Computed properties of Rb2RuCl5Br (I4mm)

The starting structure is a calculated one from the Alexandria database (agm005167670).

Our DFT code relaxed the cell in r2SCAN, with our DFT code's soft PAW datasets, plane waves to 500 eV, Gaussian smearing of 0.1 eV. A copy was also relaxed with PBEsol (our DFT code) and the machine-learned potential SevenNet-0.

Computing times, on virtual CPUs of a shared AMD EPYC server
Method | k-points | One run
r2SCAN (our DFT code) | 6×6×6 | 92 s on 4 CPUs
r2SCAN (VASP) | 6×6×6 | not given
PBEsol (our DFT code) | 6×6×6 | 95 s on 1 CPU
r2SCAN (our DFT code, second run) | 6×6×6 | 1.7 min on 1 CPU
HSE06 (VASP) | 4×4×4 | not given
SevenNet-0 | n/a | under 1 s on 1 CPU
One run is the wall time to compute the 9-atom cell from scratch, at fixed geometry with those k-points, plus any analysis of its bands, orbitals and charges, which differs between methods.

The formation energy's elemental references include the Br2 molecule. The density of states is a broadened average over interpolated bands, and can be 20% or more from the value at the Fermi level itself. Bulk Rb2RuCl5Br was computed with parallel spins. At its relaxed geometry under PBEsol, the lower of two antiparallel starts ends about 15 meV per magnetic atom higher, and no other order was tried. A review of the runs doubts the band gap and density of states from r2SCAN (our DFT code), r2SCAN (our DFT code, second run) and HSE06 (VASP), as the run may have ended in a false, metastable or unconverged electronic or spin state.

The crystal is tetragonal (I4mm). Its primitive cell in extended XYZ format, in Å:
9
Lattice="3.5507 3.5507 -5.0429 -3.5507 -3.5507 -5.0429 -3.5507 3.5507 5.0429" pbc="T T T"
Cl 0 0 -4.881
Cl -1.651 1.651 -2.519
Cl 1.651 1.651 -2.519
Cl -1.899 1.899 2.524
Cl -1.651 -1.651 -2.519
Br 0 0 -0.032
Rb -3.551 0 -5.041
Rb 0 3.551 -5.041
Ru 0 0 -2.521

At 0 K, PBEsol finds no imaginary vibration at the zone centre.

Property | r2SCAN | PBEsol | SevenNet-0
Formation energy (eV/atom) | −1.470 | −1.268 | −1.289
Spin moment per atom (μB) | 0.22 | 0.22 | n/a
Volume per atom (Å³) | 28.26 | 27.09 | 30.07
Bulk modulus (GPa) | n/a | 14 | 10
Density of states at E_F (states/eV per atom) | 0.50 | 0.64 | n/a

It has no band gap in r2SCAN, and the states at the Fermi level are mainly Ru d. The hybrid HSE06 in our DFT code has no result, as its electronic state failed the program's own checks. The hybrid HSEsol in our DFT code has no result, as its electronic state failed the program's own checks.